Crystal record: Eu2LuTaO6 (Fm-3m)

The starting structure is Materials Project mp-1205856.

Method
VASP relaxed the atoms and the lattice in PBE+U, with PBE PAW potentials (O, Eu, Lu_3, Ta_pv), a 520 eV cutoff, Gaussian smearing of 0.05 eV, U = 6 eV on Eu f and 5×5×5 k-points along the computed cell's own vectors. The spins are collinear and spin–orbit coupling is left out, so no moment has an orbital part. An atom's moment is the part within a sphere round it, so the atoms' moments needn't add up to the cell's. In a test, a search of spin orders like the one below ended with antiparallel spins for three in four known antiferromagnets, and with parallel ones for seven in eight ferromagnets.

Computing times, on virtual CPUs of a shared Intel Xeon server
Method | k-points | Work | Runs | Total CPU time
PBE+U (VASP) | 5×5×5 | 1 cell of 10 atoms, relaxed | 5 | 2 h
A total includes any relaxation, mostly from another method's geometry, and further runs for band edges, spin states, other properties or references, whose cells and meshes can differ.

A machine-learned potential finds that the relaxed structure, once disturbed, distorts and gains about 75 meV per atom or more. With the Lu_3 pseudopotential, Lu's bonds to O and F come out up to about 1% shorter than in all-electron runs with the same functional, and volumes up to 4% smaller. The PBE+U formation energy is against the pure elements, each relaxed by the same method. It includes the fitted corrections of Wang et al. (2021) that the Materials Project uses: −0.687 eV for each O. In a test on known compounds, such values lay typically 0.05 eV per atom from measured enthalpies, and over 0.18 in one case of ten. It doesn't show whether the crystal is stable against other compounds.

Structure
The crystal is cubic (Fm-3m). Its 10-atom cell in JSON:
{"lattice_angstrom": [[0.0, 4.1534, 4.1534], [4.1534, 0.0, 4.1534], [4.1534, 4.1534, 0.0]], "species": ["O", "O", "O", "O", "O", "O", "Eu", "Eu", "Lu", "Ta"], "fractional": [[0.7599, 0.2401, 0.2401], [0.2401, 0.7599, 0.7599], [0.2401, 0.7599, 0.2401], [0.7599, 0.2401, 0.7599], [0.2401, 0.2401, 0.7599], [0.7599, 0.7599, 0.2401], [0.25, 0.25, 0.25], [0.75, 0.75, 0.75], [0.5, 0.5, 0.5], [0.0, 0.0, 0.0]]}

Spin moments in μB, in the same order of atoms:
PBE+U: −0.02 −0.02 −0.02 −0.02 −0.02 −0.02 6.74 6.74 0.01 0.00

Results
Net spin moment of the 10-atom cell: PBE+U gives 14.00 μB
Formation energy: PBE+U gives −3.581 eV/atom
Volume: PBE+U gives 14.33 Å³ per atom

In PBE+U the state given has parallel spins, and a gap at the computed k-points. Its spins started with sizes of 7 μB on Eu. The crystal was first relaxed from a start with parallel spins, and two other patterns of signs were then tried at that geometry. The first state is the one given. The nearest other had antiparallel spins that cancel, and lay within 1 meV per atom of Eu of it, above or below. So small a difference leaves the true order open. The relaxation kept the symmetry of the atoms and their starting spins. Any distortions of under 0.02 Å were then averaged out.